Computed properties of Pb2HfZrO6 (R-3)

Pb2HfZrO6 was modelled from SrZrO3 (R-3c) by replacing Sr by Pb, then replacing 50% of the Zr by Hf in an ordered pattern.

HSE06: hybrid DFT (VASP), gave the structure
r2SCAN: meta-GGA DFT (VASP), relaxed for itself
MACE-MPA-0: machine-learned potential, relaxed for itself

Computing times, on virtual CPUs of a shared Intel Xeon server
Method | k-points | One run
HSE06 (VASP) | 2×2×2 | 9.2 min on 2 CPUs
r2SCAN (VASP) | 5×5×5 | 4.6 min on 1 CPU
SCAN (VASP) | 5×5×5 | 5.4 min on 1 CPU
TASK (VASP) | 5×5×5 | 3.5 min on 1 CPU
ωB97X (VASP) | 3×3×3 | 5.9 min on 12 CPUs
HSE06+BSE (VASP) | 5×5×5 | 16 min on 16 CPUs
MACE-MPA-0 | n/a | under 1 s on 1 CPU
One run is the wall time to compute the 10-atom cell from scratch, at fixed geometry with those k-points, plus any analysis of its bands, orbitals and charges, which differs between methods. Semilocal runs correct the energies, forces and stresses of HSE06 (VASP) for a coarse k-mesh, and a single run's time leaves them out. The time of a method with +BSE in its name includes its semilocal bands and screening, but not the run whose gap it borrows.

A machine-learned potential finds that this structure, once disturbed, distorts and gains at least 11 meV per atom. Spin-orbit coupling is left out of the properties listed below, though the crystal holds Pb. Optical values are for the mean permittivity over polarisations, from direct transitions, broadened by 0.1 eV or more, and lack excitons, local fields and phonons. They have a k-mesh of their own (10×10×10), which can leave them a few per cent off. For HSE06 they come from its own bands, often on a coarser mesh. The onset of absorption is not the band gap. In tests on known crystals, it was typically 23% too low in PBEsol and 8% too low in r2SCAN, but 9% too high with the hybrid HSE06. In tests on transparent crystals, the index at 589 nm was typically 11% too high in PBEsol and 6% too high in r2SCAN, and 3 or 4% off with the hybrid HSE06. The HSE06 k-mesh is coarse, which can put its gap about 0.1 eV off. A review of the runs doubts the band gap, onset of strong absorption (10 per μm), refractive index at 589 nm and reflectance at 589 nm from ωB97X (VASP), as the step to a band edge, which was taken from another method's bands, may not hold here.

The crystal is trigonal, R-3 (No. 148, hexagonal axes), with a = 5.828 Å, c = 14.192 Å. Its sites are O 18f (0.2248, 0.3295, 0.0839); Pb 6c (0, 0, 0.2465); Hf 3a (0, 0, 0); Zr 3b (0, 0, 1/2).

Band gap (eV): HSE06 gives 3.83, r2SCAN gives 3.21
Formation energy (eV/atom): HSE06 gives −2.620, r2SCAN gives −2.801, MACE-MPA-0 gives −2.656
Volume per atom (Å³): HSE06 gives 13.92, r2SCAN gives 13.99, MACE-MPA-0 gives 14.42
Onset of strong absorption (10 per μm), in eV: HSE06 gives 4.40, r2SCAN gives 3.69
Reflectance at 589 nm (%): HSE06 gives 15.9, r2SCAN gives 18.9
Refractive index at 589 nm: HSE06 gives 2.32, r2SCAN gives 2.54

In HSE06 the gap is direct; the valence edge is mainly O p and Pb s. ωB97X typically makes a semiconductor's gap 4.2 eV too wide. The hybrid ωB97X in the program VASP disagrees on the band gap, giving 8.59 eV. Excitons were added by the Bethe-Salpeter equation (HSE06+BSE, in VASP), on PBEsol bands moved rigidly to the gap of HSE06. The equation's k-mesh and limited bands can put its refractive index 5% off, or 10% near the absorption edge. HSE06's gap is often 1 to 3 eV too narrow in a wide-gap crystal, and about 1 eV in a thin film, which puts the excitons too low by as much, and an index up to 15% too high. In HSE06+BSE, the mean refractive index at 589 nm is 2.69.

At 0 K, MACE-MPA-0 finds it unstable, with imaginary vibration at the zone centre (down to 60i cm⁻¹).